Magnetic moments of Sr2MnMoO6 (P21/c)

The starting structure is Materials Project mp-555929.

VASP relaxed the atoms and the lattice in PBE+U, with PBE PAW potentials (O, Mn_pv, Sr_sv, Mo_pv), a 520 eV cutoff, Gaussian smearing of 0.05 eV, U = 3.9 eV on Mn d, U = 4.38 eV on Mo d and 5×4×3 k-points along the computed cell's own vectors. r2SCAN was run once at that geometry, with no U, from the same starting spins. The spins are collinear and spin–orbit coupling is left out, so no moment has an orbital part. An atom's moment is the part within a sphere round it, so the atoms' moments needn't add up to the cell's. In a test, such moments on V to Ni lay typically 0.2 to 0.4 μB from measured ordered moments. In a test, a search of spin orders like the one below ended with antiparallel spins for three in four known antiferromagnets, and with parallel ones for seven in eight ferromagnets.

Computing times, on virtual CPUs of a shared server
Method | k-points | Work | Runs | Total CPU time
PBE+U (VASP) | 5×4×3 | 1 cell of 20 atoms, relaxed | 5 | 1.7 h
r2SCAN (VASP) | 5×4×3 | 1 cell of 20 atoms, fixed geometry | 1 | 52 min
A total includes any relaxation, mostly from another method's geometry, and further runs for band edges, spin states, other properties or references, whose cells and meshes can differ.

The PBE+U formation energy is against the pure elements, each relaxed by the same method but with no U on Mn or Mo. It includes the fitted corrections of Wang et al. (2021) that the Materials Project uses: −0.687 eV for each O, −1.668 eV for each Mn and −3.202 eV for each Mo. In a test on known compounds, such values lay typically 0.05 eV per atom from measured enthalpies, and over 0.18 in one case of ten. It doesn't show whether the crystal is stable against other compounds.

Net spin moment of the 20-atom cell: PBE+U gives 0.00 μB, r2SCAN gives 0.00 μB
Formation energy: PBE+U gives −2.683 eV/atom
Volume: PBE+U gives 13.27 Å³ per atom

In PBE+U the state given has antiparallel spins that cancel, and a gap at the computed k-points. Its spins started with sizes of 5 μB on Mn. The crystal was first relaxed from a start with parallel spins, and one other pattern of signs was then tried at that geometry. That lay 6 meV per atom of Mn below the first state, so it was relaxed in its turn and is the one given. The first had parallel spins, with a net moment of 10.00 μB for this cell. So small a difference leaves the true order open. The relaxation kept the symmetry of the atoms and their starting spins. Any distortions of under 0.02 Å were then averaged out.

The crystal is monoclinic (P21/c). Its 20-atom cell in POSCAR format:
Sr2MnMoO6
1.0
5.7154 0 -0.0008
0 5.7493 0
-5.6977 0 8.076
O Mn Sr Mo
12 2 4 2
Direct
0.7661 0.2027 0.5329
0.2339 0.7973 0.4671
0.7661 0.2973 0.0329
0.2339 0.7027 0.9671
0.6997 0.9852 0.265
0.3003 0.4852 0.235
0.6997 0.5148 0.765
0.3003 0.0148 0.735
0.1646 0.268 0.4643
0.1646 0.232 0.9643
0.8354 0.768 0.0357
0.8354 0.732 0.5357
0.5 0.5 0.5
0.5 0 0
0.7549 0.5307 0.2494
0.2451 0.0307 0.2506
0.7549 0.9693 0.7494
0.2451 0.4693 0.7506
0 0.5 0
0 0 0.5

Spin moments in μB, in the same order of atoms:
PBE+U: 0.01 0.01 −0.01 −0.01 −0.01 0.01 0.01 −0.01 0.01 −0.01 −0.01 0.01 4.57 −4.57 0.00 0.00 0.00 0.00 −0.05 0.05
r2SCAN: 0.02 0.02 −0.02 −0.02 −0.01 0.01 0.01 −0.01 0.02 −0.02 −0.02 0.02 4.43 −4.43 0.00 0.00 0.00 0.00 −0.06 0.06

The measured ordered moment of Mn is 4.17 μB at 2 K (Muñoz et al., 2002; it includes the orbital moment), while PBE+U gives 4.57 μB.